Relaxed structures: Sc4AlN5

In Sc4AlN5, one N atom in 20 (site 3 of 3) was replaced by C or O. All runs used one cell of 40 atoms, in which the atoms and the lattice relaxed.

C substituting for N (site 3 of 3) in Sc4AlN5 (R-3m), 1 in 20, spin-polarized, relaxed in PBEsol (Quantum ESPRESSO):
{"group": "R-3m", "cell": {"a": 6.223, "c": 38.06}, "sites": [["Al", "3a", 0, 0, 0], ["Al", "9e", 0, 0.5, 0], ["C", "3b", 0, 0, 0.5], ["N", "6c", 0, 0, 0.0978], ["N", "6c", 0, 0, 0.3038], ["N", "9d", 0, 0.5, 0.5], ["N", "18h", 0.0001, 0.5, 0.3038], ["N", "18h", 0.0013, 0.5007, 0.9024], ["Sc", "6c", 0, 0, 0.2008], ["Sc", "6c", 0, 0, 0.3971], ["Sc", "18h", 0.001, 0.5005, 0.3969], ["Sc", "18h", 0.002, 0.501, 0.7986]]}

O substituting for N (site 3 of 3) in Sc4AlN5 (R-3m), 1 in 20, relaxed in PBEsol (Quantum ESPRESSO):
{"group": "R-3m", "cell": {"a": 6.208, "c": 37.894}, "sites": [["Al", "3b", 0, 0, 0.5], ["Al", "9d", 0, 0.5, 0.5], ["N", "6c", 0, 0, 0.1964], ["N", "6c", 0, 0, 0.4014], ["N", "9e", 0, 0.5, 0], ["N", "18h", 0.0002, 0.5001, 0.1963], ["N", "18h", 0.0016, 0.5008, 0.5984], ["O", "3a", 0, 0, 0], ["Sc", "6c", 0, 0, 0.1027], ["Sc", "6c", 0, 0, 0.2992], ["Sc", "18h", 0.0006, 0.5003, 0.8971], ["Sc", "18h", 0.0039, 0.5019, 0.2986]]}
